LiScPdPb (F-43m)

This crystal was modelled from LiScPdSi (F-43m) by replacing Si by Pb.

How was it computed?
VASP relaxed the cell in r2SCAN, with PBE PAW potentials (Li_sv, Sc_sv, Pd, Pb_d), a 520 eV cutoff, Gaussian smearing of 0.02 eV. A copy was also relaxed with the hybrid HSE06 (VASP).

Computing times, on virtual CPUs of a shared Intel Xeon server
Method | k-points | One run
r2SCAN (VASP) | 8×8×8 | not given
MS2 (GPAW) | 8×8×8 | 80 s on 2 CPUs
M06-SX (VASP) | 4×4×4 | not given
HSE06 (VASP) | 4×4×4 | not given
One run is the wall time to compute the 4-atom cell from scratch, at fixed geometry with those k-points, plus any analysis of its bands, orbitals and charges, which differs between methods. Semilocal runs correct the energies, forces and stresses of M06-SX (VASP) and HSE06 (VASP) for a coarse k-mesh, and a single run's time leaves them out.

Spin-orbit coupling is left out of the gap, though the crystal holds Pb. A mobility here is the drift mobility that phonons alone allow, with no impurities, defects or alloy disorder; a Hall mobility can be 0.6 to 2 times that. It is from the Boltzmann equation at the r2SCAN geometry, with bands fitted to a separate HSE06 run and spin–orbit coupling added. The phonons and couplings are PBEsol's, as the program for them takes no meta-GGA. The phonons are adjusted to match the speeds of sound and zone-centre vibrations of r2SCAN (VASP), and PBEsol's permittivity is lowered by a rule tuned to measured ones. In tests with r2SCAN the mobility was 0.7 to 1.2 times the highest measured one for the purest crystals (Si, Ge, GaAs and InP). Across 33 crystals this ratio was typically 1.3, as it was with PBEsol, and between 0.8 and 5 in four cases out of five. A change of under about 10% can be numerical. The HSE06 k-mesh is coarse, which can put its gap about 0.05 eV off.

Where are the atoms?
The crystal is cubic (F-43m). Its primitive cell in extended XYZ format, in Å:
4
Lattice="0 3.2975 3.2975 3.2975 0 3.2975 3.2975 3.2975 0" pbc="T T T"
Li 0 0 0
Pb 1.649 1.649 1.649
Sc 4.946 4.946 4.946
Pd 3.298 3.298 3.298

What does the calculation predict?
Property | r2SCAN | HSE06
Band gap (eV) | 0.42 | 0.50
Formation energy (eV/atom) | −0.685 | −0.760
Volume per atom (Å³) | 17.93 | 17.81
Hole mobility at 300 K (mean over directions), in cm²/(V s) | 312 | n/a

In r2SCAN the gap is indirect; the valence edge is mainly Sc d; the conduction edge is mainly Sc d and Pd d.

What is known of its stability?
At 0 K, r2SCAN finds no imaginary vibration at the zone centre.